Relaxed structures: Na2PdC2

In Na2PdC2, one Pd atom in 6 was replaced by Rh, Ag or Ir. All runs used one cell of 30 atoms, in which the atoms and the lattice relaxed.

Rh substituting for Pd in Na2PdC2 (P-3m1), 1 in 6, spin-polarized, relaxed in r2SCAN (VASP):
{"group": "P-31m", "cell": {"a": 7.707, "c": 10.468}, "sites": [["C", "2e", 0, 0, 0.1891], ["C", "2e", 0, 0, 0.3109], ["C", "4h", "1/3", "2/3", 0.1899], ["C", "4h", "1/3", "2/3", 0.3103], ["Na", "6k", 0, 0.3362, 0.1361], ["Na", "6k", 0, 0.3366, 0.6434], ["Pd", "1b", 0, 0, 0.5], ["Pd", "2c", "1/3", "2/3", 0], ["Pd", "2d", "1/3", "2/3", 0.5], ["Rh", "1a", 0, 0, 0]]}

Rh substituting for Pd in Na2PdC2 (P-3m1), 1 in 6, spin-polarized, relaxed in PBEsol (Quantum ESPRESSO):
{"group": "P-31m", "cell": {"a": 7.752, "c": 10.421}, "sites": [["C", "2e", 0, 0, 0.1881], ["C", "2e", 0, 0, 0.3113], ["C", "4h", "1/3", "2/3", 0.1892], ["C", "4h", "1/3", "2/3", 0.3109], ["Na", "6k", 0, 0.3344, 0.134], ["Na", "6k", 0, 0.3369, 0.6427], ["Pd", "1b", 0, 0, 0.5], ["Pd", "2c", "1/3", "2/3", 0], ["Pd", "2d", "1/3", "2/3", 0.5], ["Rh", "1a", 0, 0, 0]]}

Ag substituting for Pd in Na2PdC2 (P-3m1), 1 in 6, spin-polarized, relaxed in r2SCAN (VASP):
{"group": "P-31m", "cell": {"a": 7.685, "c": 10.508}, "sites": [["Ag", "1a", 0, 0, 0], ["C", "2e", 0, 0, 0.1919], ["C", "2e", 0, 0, 0.3117], ["C", "4h", "1/3", "2/3", 0.1897], ["C", "4h", "1/3", "2/3", 0.3102], ["Na", "6k", 0, 0.3363, 0.6345], ["Na", "6k", 0, 0.3441, 0.1508], ["Pd", "1b", 0, 0, 0.5], ["Pd", "2c", "1/3", "2/3", 0], ["Pd", "2d", "1/3", "2/3", 0.5]]}

Ir substituting for Pd in Na2PdC2 (P-3m1), 1 in 6, spin-polarized, relaxed in r2SCAN (VASP):
{"group": "P-31m", "cell": {"a": 7.722, "c": 10.451}, "sites": [["C", "2e", 0, 0, 0.188], ["C", "2e", 0, 0, 0.3105], ["C", "4h", "1/3", "2/3", 0.1898], ["C", "4h", "1/3", "2/3", 0.3104], ["Ir", "1a", 0, 0, 0], ["Na", "6k", 0, 0.3361, 0.1338], ["Na", "6k", 0, 0.3368, 0.6433], ["Pd", "1b", 0, 0, 0.5], ["Pd", "2c", "1/3", "2/3", 0], ["Pd", "2d", "1/3", "2/3", 0.5]]}

Ir substituting for Pd in Na2PdC2 (P-3m1), 1 in 6, spin-polarized, relaxed in PBEsol (Quantum ESPRESSO):
{"group": "P-31m", "cell": {"a": 7.762, "c": 10.41}, "sites": [["C", "2e", 0, 0, 0.1872], ["C", "2e", 0, 0, 0.311], ["C", "4h", "1/3", "2/3", 0.1892], ["C", "4h", "1/3", "2/3", 0.3109], ["Ir", "1a", 0, 0, 0], ["Na", "6k", 0, 0.3355, 0.1331], ["Na", "6k", 0, 0.3371, 0.6424], ["Pd", "1b", 0, 0, 0.5], ["Pd", "2c", "1/3", "2/3", 0], ["Pd", "2d", "1/3", "2/3", 0.5]]}
